Relaxed structures: Ge2SSe

The S and Se atoms of Ge2SSe were arranged in different patterns on the sites that they share. All patterns used one cell of 16 atoms with 8 of these sites, and the atoms and the lattice relaxed.

Ge2SSe (Pmc21), relaxed in rev-vdW-DF2 (Quantum ESPRESSO):
{"group": "Pmc2_1", "cell": {"a": 3.793, "b": 4.327, "c": 10.838}, "sites": [["Ge", "2a", 0, 0.3455, 0.8784], ["Ge", "2b", 0.5, 0.1167, 0.6279], ["S", "2a", 0, 0.252, 0.0996], ["Se", "2b", 0.5, 0.2503, 0.3941]]}

Ge2SSe (P21/m), relaxed in rev-vdW-DF2 (Quantum ESPRESSO):
{"group": "P2_1/m", "cell": {"a": 4.331, "b": 3.796, "c": 10.809, "beta": 90.44}, "sites": [["Ge", "2e", 0.1312, 0.75, 0.1164], ["Ge", "2e", 0.398, 0.75, 0.6336], ["S", "2e", 0.4995, 0.25, 0.144], ["Se", "2e", 0.0055, 0.75, 0.35]]}
